Relaxed structures: NbRuCu4

The amount of Pd in NbRuCu4 was varied, by putting it in place of one Ru atom in cells of 48 and 24 atoms. In each cell the atoms and the lattice relaxed.

Pd substituting for Ru in NbRuCu4 (F-43m), 12.5% Pd, relaxed in r2SCAN:
{"group": "F-43m", "cell": {"a": 13.443}, "sites": [["Cu", "16e", 0.0626, 0.0626, 0.9374], ["Cu", "16e", 0.0628, 0.0628, 0.4372], ["Cu", "48h", 0.0626, 0.1871, 0.8129], ["Cu", "48h", 0.0626, 0.1874, 0.3126], ["Nb", "16e", 0.1226, 0.1226, 0.6226], ["Nb", "16e", 0.1255, 0.1255, 0.1255], ["Pd", "4d", 0.25, 0.25, 0.75], ["Ru", "4c", 0.25, 0.25, 0.25], ["Ru", "24f", 0, 0, 0.2515]]}

Pd substituting for Ru in NbRuCu4 (F-43m), 12.5% Pd, relaxed in PBEsol:
{"group": "F-43m", "cell": {"a": 13.381}, "sites": [["Cu", "16e", 0.0626, 0.0626, 0.9374], ["Cu", "16e", 0.0628, 0.0628, 0.4372], ["Cu", "48h", 0.0625, 0.1871, 0.8129], ["Cu", "48h", 0.0626, 0.1874, 0.3126], ["Nb", "16e", 0.1228, 0.1228, 0.6228], ["Nb", "16e", 0.1255, 0.1255, 0.1255], ["Pd", "4d", 0.25, 0.25, 0.75], ["Ru", "4c", 0.25, 0.25, 0.25], ["Ru", "24f", 0, 0, 0.2513]]}

Pd substituting for Ru in NbRuCu4 (F-43m), 12.5% Pd, relaxed in r2SCAN+rVV10:
{"group": "F-43m", "cell": {"a": 13.397}, "sites": [["Cu", "16e", 0.0626, 0.0626, 0.9374], ["Cu", "16e", 0.0628, 0.0628, 0.4372], ["Cu", "48h", 0.0626, 0.1871, 0.8129], ["Cu", "48h", 0.0626, 0.1874, 0.3126], ["Nb", "16e", 0.1227, 0.1227, 0.6227], ["Nb", "16e", 0.1255, 0.1255, 0.1255], ["Pd", "4d", 0.25, 0.25, 0.75], ["Ru", "4c", 0.25, 0.25, 0.25], ["Ru", "24f", 0, 0, 0.2513]]}

Pd substituting for Ru in NbRuCu4 (F-43m), 12.5% Pd, relaxed in HSE06:
{"group": "F-43m", "cell": {"a": 13.485}, "sites": [["Cu", "16e", 0.0626, 0.0626, 0.9374], ["Cu", "16e", 0.0628, 0.0628, 0.4372], ["Cu", "48h", 0.0625, 0.1871, 0.8129], ["Cu", "48h", 0.0626, 0.1875, 0.3125], ["Nb", "16e", 0.1219, 0.1219, 0.6219], ["Nb", "16e", 0.1258, 0.1258, 0.1258], ["Pd", "4d", 0.25, 0.25, 0.75], ["Ru", "4c", 0.25, 0.25, 0.25], ["Ru", "24f", 0, 0, 0.2522]]}

Pd substituting for Ru in NbRuCu4 (F-43m), 25% Pd, relaxed in r2SCAN:
{"group": "P-43m", "cell": {"a": 6.727}, "sites": [["Cu", "4e", 0.3745, 0.3745, 0.6254], ["Cu", "12i", 0.1254, 0.1254, 0.6253], ["Nb", "4e", 0.2542, 0.2542, 0.2542], ["Pd", "1a", 0, 0, 0], ["Ru", "3c", 0, 0.5, 0.5]]}

Pd substituting for Ru in NbRuCu4 (F-43m), 25% Pd, relaxed in PBEsol:
{"group": "P-43m", "cell": {"a": 6.696}, "sites": [["Cu", "4e", 0.3746, 0.3746, 0.6254], ["Cu", "12i", 0.1255, 0.1255, 0.6252], ["Nb", "4e", 0.2539, 0.2539, 0.2539], ["Pd", "1a", 0, 0, 0], ["Ru", "3c", 0, 0.5, 0.5]]}

Pd substituting for Ru in NbRuCu4 (F-43m), 25% Pd, relaxed in r2SCAN+rVV10:
{"group": "P-43m", "cell": {"a": 6.704}, "sites": [["Cu", "4e", 0.3746, 0.3746, 0.6254], ["Cu", "12i", 0.1254, 0.1254, 0.6253], ["Nb", "4e", 0.254, 0.254, 0.254], ["Pd", "1a", 0, 0, 0], ["Ru", "3c", 0, 0.5, 0.5]]}

Pd substituting for Ru in NbRuCu4 (F-43m), 25% Pd, relaxed in HSE06:
{"group": "P-43m", "cell": {"a": 6.749}, "sites": [["Cu", "4e", 0.3745, 0.3745, 0.6255], ["Cu", "12i", 0.1254, 0.1254, 0.6252], ["Nb", "4e", 0.2553, 0.2553, 0.2553], ["Pd", "1a", 0, 0, 0], ["Ru", "3c", 0, 0.5, 0.5]]}
